Cubic ZrSn5N8 from first principles

This crystal was modelled from GeSi5N8 (F-43m; itself made from Si3N4 by substitution) by replacing Si by Sn, then replacing Ge by Zr.

PBEsol: plane-wave DFT (VASP), gave the structure
PET-OMAD-S: machine-learned potential, relaxed for itself

Computing times, on virtual CPUs of a shared server
Method | k-points | One run
PBEsol (VASP) | 5×5×5 | 2.9 min on 1 CPU
PET-OMAD-S | n/a | under 1 s on 1 CPU
One run is the wall time to compute the 14-atom cell from scratch, at fixed geometry with those k-points, plus any analysis of its bands, orbitals and charges, which differs between methods.

Cubic, F-43m (No. 216), with a = 9.056 Å
N 16e (0.133, 0.133, 0.867), 16e (0.116, 0.116, 0.384)
Sn 16e (0.126, 0.126, 0.626), 4c (1/4, 1/4, 1/4)
Zr 4a (0, 0, 0)

Zr has 4 N at 2.08 Å.

Property | PBEsol | PET-OMAD-S
Band gap (eV) | 0.75 | n/a
Formation energy (eV/atom) | −0.214 | −0.206
Volume per atom (Å³) | 13.26 | 13.26
Bulk modulus (GPa) | n/a | 179
Harmonic-mean electron mass (m_e) | 0.130 | n/a

In PBEsol the gap is direct; the valence edge is mainly N p; the conduction edge is mainly Sn s and N s.

At 0 K, PET-OMAD-S finds no imaginary vibration at the zone centre.